Relaxed structures: CaMg4Ag2

One point defect at a time was put into CaMg4Ag2: Mg vacancy; Ca vacancy; N interstitial. The perfect cell has 28 atoms. Its lattice was held, and the atoms relaxed.

A neutral Mg vacancy in CaMg4Ag2 (P42/mnm), 28-atom cell, relaxed in r2SCAN (VASP):
27
Lattice="0 0 9.1272 8.3415 0 4.5636 0 8.3415 4.5636" pbc="T T T"
Mg 2.833 0.767 2.315
Mg 0.817 2.938 2.261
Ca 8.321 0.014 4.564
Mg 4.945 1.293 4.564
Ag 2.347 2.37 4.564
Mg 1.301 4.951 4.564
Mg 2.833 0.767 6.812
Ag 6.543 1.835 6.835
Ca 4.215 4.145 6.807
Ag 1.825 6.508 6.809
Mg 0.817 2.938 6.866
Mg 4.945 1.312 9.127
Ag 2.304 2.286 9.127
Mg 7.05 3.4 9.127
Ag 5.948 5.983 9.127
Mg 3.29 6.871 9.127
Ag 6.543 1.835 11.42
Ca 4.215 4.145 11.447
Mg 7.582 5.52 11.426
Ag 1.825 6.508 11.446
Mg 5.45 7.568 11.399
Mg 7.13 3.428 13.691
Ag 5.973 6 13.691
Mg 3.389 7.052 13.691
Ca 8.33 8.329 13.691
Mg 7.582 5.52 15.955
Mg 5.45 7.568 15.983

A neutral Mg vacancy in CaMg4Ag2 (P42/mnm), 28-atom cell, relaxed in PBEsol (VASP):
27
Lattice="0 0 9.0593 8.3137 0 4.5297 0 8.3137 4.5297" pbc="T T T"
Mg 0.832 2.956 2.215
Mg 2.798 0.755 2.308
Mg 4.919 1.293 4.53
Ag 2.338 2.384 4.53
Mg 1.293 4.944 4.53
Mg 2.798 0.755 6.752
Ag 6.549 1.815 6.779
Mg 0.832 2.956 6.844
Ca 4.207 4.121 6.756
Ag 1.803 6.482 6.759
Mg 4.947 1.304 9.059
Ag 2.349 2.299 9.059
Mg 7.032 3.383 9.059
Ag 5.932 5.95 9.059
Mg 3.261 6.761 9.059
Ag 6.549 1.815 11.339
Mg 5.432 7.546 11.304
Ca 4.207 4.121 11.363
Mg 7.551 5.519 11.354
Ag 1.803 6.482 11.36
Ca 8.297 0.027 13.589
Mg 7.069 3.426 13.589
Ag 5.932 5.987 13.589
Mg 3.37 7.026 13.589
Ca 8.306 8.306 13.589
Mg 7.551 5.519 15.824
Mg 5.432 7.546 15.874

A neutral Ca vacancy in CaMg4Ag2 (P42/mnm), 28-atom cell, relaxed in r2SCAN (VASP):
{"group": "Immm", "cell": {"a": 9.127, "b": 11.797, "c": 11.797}, "sites": [["Ag", "4i", 0, 0, 0.2877], ["Ag", "4j", 0, 0.5, 0.2313], ["Ag", "8n", 0.2488, 0.2706, 0.5], ["Ca", "2b", 0, 0.5, 0.5], ["Ca", "4f", 0.2486, 0, 0.5], ["Mg", "8l", 0, 0.222, 0.3733], ["Mg", "8l", 0, 0.286, 0.1248], ["Mg", "16o", 0.2463, 0.1256, 0.217]]}

A neutral Ca vacancy in CaMg4Ag2 (P42/mnm), 28-atom cell, relaxed in PBEsol (VASP):
{"group": "Immm", "cell": {"a": 9.059, "b": 11.757, "c": 11.757}, "sites": [["Ag", "4i", 0, 0, 0.2919], ["Ag", "4j", 0, 0.5, 0.2326], ["Ag", "8n", 0.2493, 0.2706, 0.5], ["Ca", "2b", 0, 0.5, 0.5], ["Ca", "4f", 0.2477, 0, 0.5], ["Mg", "8l", 0, 0.222, 0.3737], ["Mg", "8l", 0, 0.2891, 0.1244], ["Mg", "16o", 0.2444, 0.125, 0.2149]]}

A neutral N interstitial in CaMg4Ag2 (P42/mnm), 28-atom cell, relaxed in r2SCAN (VASP):
29
Lattice="0 0 9.1272 8.3415 0 4.5636 0 8.3415 4.5636" pbc="T T T"
Mg 0.698 2.736 2.12
Mg 2.855 0.64 2.358
Mg 4.846 1.225 4.564
Ag 2.185 2.255 4.564
Mg 1.281 4.856 4.564
Mg 2.855 0.64 6.769
Ca 4.184 4.081 6.819
Ag 6.393 1.742 6.861
Ag 1.828 6.364 6.865
Mg 0.698 2.736 7.007
Ca 0.011 0.261 9.127
Mg 5.048 1.067 9.127
Ag 2.672 2.13 9.127
N 0.506 2.752 9.127
Mg 7.06 3.271 9.127
Mg 1.24 4.739 9.127
Ag 6.017 5.891 9.127
Mg 3.403 6.816 9.127
Ca 0.012 8.219 9.127
Ag 6.393 1.742 11.394
Ca 4.184 4.081 11.436
Mg 7.552 5.459 11.364
Ag 1.828 6.364 11.389
Mg 5.451 7.463 11.352
Mg 6.897 3.366 13.691
Ag 6 6.007 13.691
Mg 3.338 6.959 13.691
Mg 7.552 5.459 16.017
Mg 5.451 7.463 16.03

A neutral N interstitial in CaMg4Ag2 (P42/mnm), 28-atom cell, relaxed in PBEsol (VASP):
29
Lattice="0 0 9.0593 8.3137 0 4.5297 0 8.3137 4.5297" pbc="T T T"
Mg 0.697 2.717 2.128
Mg 2.836 0.636 2.332
Mg 4.824 1.238 4.53
Ag 2.182 2.243 4.53
Mg 1.284 4.834 4.53
Mg 2.836 0.636 6.727
Ag 6.378 1.735 6.806
Ca 4.168 4.066 6.776
Ag 1.823 6.344 6.815
Mg 0.697 2.717 6.932
Ca 0.011 0.277 9.059
Mg 5.029 1.067 9.059
Ag 2.657 2.145 9.059
N 0.499 2.718 9.059
Mg 7.018 3.264 9.059
Mg 1.256 4.716 9.059
Ag 5.988 5.858 9.059
Mg 3.392 6.791 9.059
Ca 0.011 8.191 9.059
Ag 6.378 1.735 11.313
Ca 4.168 4.066 11.343
Mg 7.533 5.448 11.288
Ag 1.823 6.344 11.304
Mg 5.443 7.442 11.262
Mg 6.861 3.361 13.589
Ag 5.978 5.991 13.589
Mg 3.333 6.92 13.589
Mg 7.533 5.448 15.89
Mg 5.443 7.442 15.916
